Ag2C3S3 (P-1)

Ag2C3S3 was derived from Cu2C3S3 (P-1) by replacing Cu by Ag.

VASP relaxed the cell in PBEsol, with PBE PAW potentials (C, S, Ag), a 520 eV cutoff, Gaussian smearing of 0.1 eV. A copy was also relaxed with the machine-learned potential PET-OMAD-S.

Computing times, on virtual CPUs of a shared Intel Xeon server
Method | k-points | One run
PBEsol (VASP) | 9×5×5 | not given
r2SCAN (GPAW) | 9×5×5 | 14 min on 8 CPUs
PET-OMAD-S | n/a | under 1 s on 1 CPU
One run is the wall time to compute the 16-atom cell from scratch, at fixed geometry with those k-points, plus any analysis of its bands, orbitals and charges, which differs between methods.

The formation energy's elemental references include diamond-cubic C and the S8 molecule. The density of states is a broadened average over interpolated bands, and can be 20% or more from the value at the Fermi level itself.

data_Ag2C3S3
_symmetry_space_group_name_H-M 'P-1'
_symmetry_Int_Tables_number 2
_cell_length_a 4.243
_cell_length_b 8.485
_cell_length_c 8.627
_cell_angle_alpha 63.17
_cell_angle_beta 81.4
_cell_angle_gamma 82.74
loop_
_atom_site_label
_atom_site_fract_x
_atom_site_fract_y
_atom_site_fract_z
C1 0.2962 0.5862 0.0874
C2 0.6277 0.3248 0.0945
C3 0.4255 0.4122 0.1803
S1 0.0278 0.6873 0.1967
S2 0.7935 0.1099 0.2119
S3 0.3331 0.3067 0.408
Ag1 0 0 0
Ag2 0.5 0 0.5
Ag3 0.2479 0.6359 0.4651

At 0 K, PET-OMAD-S finds no imaginary vibration in a supercell of 32 atoms. In PBEsol it is unstable against its elements.

Method | Formation energy (eV/atom) | Volume per atom (Å³) | Bulk modulus (GPa) | Density of states within 0.4 eV of E_F (states/eV per atom)
PBEsol | 0.114 | 17.09 | n/a | 0.19
PET-OMAD-S | 0.127 | 17.32 | 33 | n/a

It has no band gap in PBEsol, and the states at the Fermi level are mainly S p and Ag d.